Relaxed structures: MgCdZn2O4

In MgCdZn2O4, every Mg atom was replaced by Mn, Co, Cu or Sn. Each began in the structure of MgCdZn2O4, and the atoms and the lattice relaxed within its symmetry.

MgCdZn2O4 (Pm), relaxed in SCAN (GPAW):
{"group": "Pm", "cell": {"a": 5.306, "b": 3.31, "c": 5.807, "beta": 90.45}, "sites": [["Cd", "1b", 0.5007, 0.5, 0.826], ["Mg", "1a", 0.5023, 0, 0.3341], ["O", "1a", 0.1262, 0, 0.337], ["O", "1a", 0.6345, 0, 0.0269], ["O", "1b", 0.0835, 0.5, 0.8316], ["O", "1b", 0.6259, 0.5, 0.4744], ["Zn", "1a", 0.0007, 0, 0.0095], ["Zn", "1b", 0.9981, 0.5, 0.4939]]}

CuCdZn2O4 (Pm), spin-polarized, relaxed in PBE (VASP):
{"group": "Pm", "cell": {"a": 5.477, "b": 3.398, "c": 5.71, "beta": 93.89}, "sites": [["Cd", "1b", 0.4964, 0.5, 0.8182], ["Cu", "1a", 0.4927, 0, 0.3225], ["O", "1a", 0.1266, 0, 0.3596], ["O", "1a", 0.6472, 0, 0.024], ["O", "1b", 0.0903, 0.5, 0.844], ["O", "1b", 0.6206, 0.5, 0.4564], ["Zn", "1a", 0.0072, 0, 0.0146], ["Zn", "1b", 0.991, 0.5, 0.494]]}

SnCdZn2O4 (Pm), relaxed in PBE (VASP):
{"group": "Pm", "cell": {"a": 5.69, "b": 3.451, "c": 5.963, "beta": 95.89}, "sites": [["Cd", "1b", 0.1473, 0.5, 0.4615], ["O", "1a", 0.7075, 0, 0.1089], ["O", "1a", 0.9657, 0, 0.6245], ["O", "1b", 0.1793, 0.5, 0.084], ["O", "1b", 0.5173, 0.5, 0.6939], ["Sn", "1a", 0.6081, 0, 0.4964], ["Zn", "1a", 0.0152, 0, 0.9741], ["Zn", "1b", 0.5263, 0.5, 0.0287]]}

SnCdZn2O4 (Pm), relaxed in SCAN (GPAW):
{"group": "Pm", "cell": {"a": 5.497, "b": 3.362, "c": 5.929, "beta": 97.04}, "sites": [["Cd", "1b", 0.1265, 0.5, 0.4396], ["O", "1a", 0.724, 0, 0.1244], ["O", "1a", 0.9577, 0, 0.6201], ["O", "1b", 0.184, 0.5, 0.0747], ["O", "1b", 0.5275, 0.5, 0.7067], ["Sn", "1a", 0.5892, 0, 0.5065], ["Zn", "1a", 0.0193, 0, 0.9617], ["Zn", "1b", 0.5385, 0.5, 0.0383]]}

MnCdZn2O4 (Pm), held on the lattice of MgCdZn2O4, spin-polarized, relaxed in PBE (VASP):
{"group": "Pm", "cell": {"a": 5.403, "b": 3.361, "c": 5.903, "beta": 90.4}, "sites": [["Cd", "1b", 0.4967, 0.5, 0.8286], ["Mn", "1a", 0.4968, 0, 0.3406], ["O", "1a", 0.1204, 0, 0.3314], ["O", "1a", 0.6341, 0, 0.0288], ["O", "1b", 0.0843, 0.5, 0.829], ["O", "1b", 0.6362, 0.5, 0.4777], ["Zn", "1a", 0.9988, 0, 0.0036], ["Zn", "1b", 0.0047, 0.5, 0.4936]]}
